Orthorhombic RuRhAl4 from first principles

RuRhAl4 was derived from RuAl2 (I4/mmm) by replacing 50% of the Ru by Rh in an ordered pattern.

Method
The geometry is from r2SCAN (VASP, 500 eV cutoff) under symmetry constraints. Single-point runs followed with RPA@r2SCAN (VASP). Values from PBEsol (VASP) and the machine-learned potential PET-OMat-S follow a separate relaxation.

Computing times, on virtual CPUs of a shared Intel Xeon server
Method | k-points | One run
r2SCAN (VASP) | 10×10×9 | not given
r2SCAN (GPAW) | 10×10×9 | 3.3 min on 8 CPUs
PBEsol (VASP) | 10×10×9 | not given
mBEEF (VASP) | 10×10×9 | not given
LAK (VASP) | 10×10×9 | not given
RPA@r2SCAN (VASP) | n/a | not given
PET-OMat-S | n/a | under 1 s on 1 CPU
One run is the wall time to compute the 6-atom cell from scratch, at fixed geometry with those k-points, plus any analysis of its bands, orbitals and charges, which differs between methods. The RPA's time for a cell covers about twenty starts of its program, on the primitive cell and several k-meshes, which count as one run.

The RPA's numerical error is about 5 meV per atom in a crystal with a clear gap and 15 in one without, or at times three times that, so it doesn't resolve smaller differences. The density of states is a broadened average over interpolated bands, and can be 20% or more from the value at the Fermi level itself.

Properties
Formation energy (eV/atom): r2SCAN gives −0.767, PBEsol gives −0.695, RPA@r2SCAN gives −0.704, PET-OMat-S gives −0.685
Volume per atom (Å³): r2SCAN gives 13.83, PBEsol gives 13.82, PET-OMat-S gives 14.18
Density of states at E_F (states/eV per atom): r2SCAN gives 0.50, PBEsol gives 0.52

It has no band gap in r2SCAN, and the states at the Fermi level are mainly Ru d and Rh d. The hybrid HSE06 in the program VASP has no result, as it failed a test of convergence.

Stability
At 0 K, PET-OMat-S finds it unstable against strain.

Structure
{"space_group": "Cmmm (No. 65)", "abc_angstrom": [4.451, 8.384, 4.448], "angles": [90, 90, 90], "sites": [["Al", "4j", 0, 0.1613, 0.5], ["Al", "4i", 0, 0.3416, 0], ["Rh", "2a", 0, 0, 0], ["Ru", "2c", 0, 0.5, 0.5]]}